Relaxed structures: YSeF

In YSeF, one F atom in 16 was replaced by O or Cl. All runs used one cell of 48 atoms, in which the atoms and the lattice relaxed.

YSeF (P4/nmm), relaxed in r2SCAN+D3(BJ)-ATM:
{"group": "P4/nmm", "origin": 2, "cell": {"a": 3.862, "c": 7.051}, "sites": [["F", "2a", 0.25, 0.75, 0], ["Se", "2c", 0.25, 0.25, 0.3551], ["Y", "2c", 0.25, 0.25, 0.7851]]}

O substituting for F in YSeF (P4/nmm), 1 in 16, relaxed in r2SCAN:
{"group": "I-42m", "cell": {"a": 10.958, "c": 14.12}, "sites": [["F", "2b", 0, 0, 0.5], ["F", "4c", 0, 0.5, 0], ["F", "8f", 0, 0.255, 0], ["F", "8g", 0, 0.2501, 0.5], ["F", "8i", 0.25, 0.25, 0.4985], ["O", "2a", 0, 0, 0], ["Se", "8i", 0.1238, 0.1238, 0.3204], ["Se", "8i", 0.1273, 0.1273, 0.8198], ["Se", "16j", 0.1242, 0.3734, 0.1779], ["Y", "8i", 0.118, 0.118, 0.0991], ["Y", "8i", 0.1259, 0.1259, 0.6069], ["Y", "16j", 0.1237, 0.3746, 0.3916]]}

O substituting for F in YSeF (P4/nmm), 1 in 16, relaxed in PBEsol:
{"group": "I-42m", "cell": {"a": 10.835, "c": 14.001}, "sites": [["F", "2b", 0, 0, 0.5], ["F", "4c", 0, 0.5, 0], ["F", "8f", 0, 0.2554, 0], ["F", "8g", 0, 0.2499, 0.5], ["F", "8i", 0.2499, 0.2499, 0.4984], ["O", "2a", 0, 0, 0], ["Se", "8i", 0.1238, 0.1238, 0.3179], ["Se", "8i", 0.1272, 0.1272, 0.8179], ["Se", "16j", 0.1242, 0.3733, 0.1799], ["Y", "8i", 0.1182, 0.1182, 0.0996], ["Y", "8i", 0.1258, 0.1258, 0.607], ["Y", "16j", 0.1237, 0.3745, 0.3916]]}

O substituting for F in YSeF (P4/nmm), 1 in 16, relaxed in r2SCAN+D3(BJ)-ATM:
{"group": "I-42m", "cell": {"a": 10.923, "c": 14.065}, "sites": [["F", "2b", 0, 0, 0.5], ["F", "4c", 0, 0.5, 0], ["F", "8f", 0, 0.2551, 0], ["F", "8g", 0, 0.2501, 0.5], ["F", "8i", 0.25, 0.25, 0.4985], ["O", "2a", 0, 0, 0], ["Se", "8i", 0.1238, 0.1238, 0.3202], ["Se", "8i", 0.1273, 0.1273, 0.8196], ["Se", "16j", 0.1242, 0.3734, 0.178], ["Y", "8i", 0.1181, 0.1181, 0.0993], ["Y", "8i", 0.1259, 0.1259, 0.6069], ["Y", "16j", 0.1237, 0.3746, 0.3916]]}

Cl substituting for F in YSeF (P4/nmm), 1 in 16, relaxed in r2SCAN:
{"group": "I-42m", "cell": {"a": 11.015, "c": 14.283}, "sites": [["Cl", "2a", 0, 0, 0], ["F", "2b", 0, 0, 0.5], ["F", "4c", 0, 0.5, 0], ["F", "8f", 0, 0.2604, 0], ["F", "8g", 0, 0.2512, 0.5], ["F", "8i", 0.249, 0.249, 0.0026], ["Se", "8i", 0.1255, 0.1255, 0.8192], ["Se", "8i", 0.1262, 0.1262, 0.3271], ["Se", "16j", 0.121, 0.374, 0.6786], ["Y", "8i", 0.125, 0.125, 0.6063], ["Y", "8i", 0.1321, 0.1321, 0.1205], ["Y", "16j", 0.1229, 0.373, 0.8948]]}

Cl substituting for F in YSeF (P4/nmm), 1 in 16, relaxed in PBEsol:
{"group": "I-42m", "cell": {"a": 10.891, "c": 14.156}, "sites": [["Cl", "2a", 0, 0, 0], ["F", "2b", 0, 0, 0.5], ["F", "4c", 0, 0.5, 0], ["F", "8f", 0, 0.2597, 0], ["F", "8g", 0, 0.2513, 0.5], ["F", "8i", 0.249, 0.249, 0.0026], ["Se", "8i", 0.125, 0.125, 0.8176], ["Se", "8i", 0.1261, 0.1261, 0.3252], ["Se", "16j", 0.1207, 0.3737, 0.6809], ["Y", "8i", 0.1249, 0.1249, 0.6064], ["Y", "8i", 0.1323, 0.1323, 0.1197], ["Y", "16j", 0.123, 0.373, 0.8944]]}

Cl substituting for F in YSeF (P4/nmm), 1 in 16, relaxed in r2SCAN+D3(BJ)-ATM:
{"group": "I-42m", "cell": {"a": 10.98, "c": 14.225}, "sites": [["Cl", "2a", 0, 0, 0], ["F", "2b", 0, 0, 0.5], ["F", "4c", 0, 0.5, 0], ["F", "8f", 0, 0.26, 0], ["F", "8g", 0, 0.2512, 0.5], ["F", "8i", 0.2489, 0.2489, 0.0025], ["Se", "8i", 0.1254, 0.1254, 0.819], ["Se", "8i", 0.1262, 0.1262, 0.3269], ["Se", "16j", 0.1209, 0.374, 0.6788], ["Y", "8i", 0.125, 0.125, 0.6063], ["Y", "8i", 0.1322, 0.1322, 0.1203], ["Y", "16j", 0.123, 0.373, 0.8947]]}
